Monoclinic Cu2Al2SbPCl2 from first principles

Cu2Al2SbPCl2 was modelled from CuAlPCl (I212121; itself made from CuGaSe2 by substitution) by replacing 50% of the P by Sb in an ordered pattern.

How was it computed?
We optimised the atoms and lattice with plane-wave PBE in Quantum ESPRESSO, keeping the symmetry. We then ran the hybrid HSE06+D3(BJ) (VASP) on the result. For comparison we relaxed it with the machine-learned potential PET-OMAD-S.

Computing times, on virtual CPUs of a shared server
Method | k-points | One run
PBE (Quantum ESPRESSO) | 6×6×6 | 3.1 min on 8 CPUs
LAK (VASP) | 6×6×6 | not given
HSE06+D3(BJ) (VASP) | 3×3×3 | not given
PET-OMAD-S | n/a | under 1 s on 1 CPU
One run is the wall time to compute the 8-atom cell from scratch, at fixed geometry with those k-points, plus any analysis of its bands, orbitals and charges, which differs between methods.

The HSE06+D3(BJ) k-mesh misses a band edge, which was reached by a step of 0.43 eV along the PBE bands. The formation energy's elemental references include orthorhombic P.

Where are the atoms?
The crystal is monoclinic (C2). Its primitive cell in POSCAR format:
Cu2Al2SbPCl2
1.0
-2.8834 3.4592 5.6624
2.8834 -2.995 5.4127
2.8834 2.995 -5.4127
Al Sb P Cl Cu
2 1 1 2 2
Direct
0.3845 0.1224 0.2364
0.1155 0.3519 0.7378
0.75 0.4975 0.7475
0.25 0.0287 0.7787
0.0856 0.2404 0.3168
0.4144 0.7312 0.1548
0.9787 0.7009 0.3058
0.5213 0.8271 0.7222

What does the calculation predict?
Property | Method and value
Band gap (eV) | PBE gives 1.18, HSE06+D3(BJ) gives 2.03
Formation energy (eV/atom) | PBE gives −0.363, PET-OMAD-S gives −0.312
Volume per atom (Å³) | PBE gives 25.72, PET-OMAD-S gives 23.59
Harmonic-mean electron mass (m_e) | PBE gives 0.599

In PBE the gap is indirect.

What is known of its stability?
At 0 K, PET-OMAD-S finds a vibration that is very soft or unstable.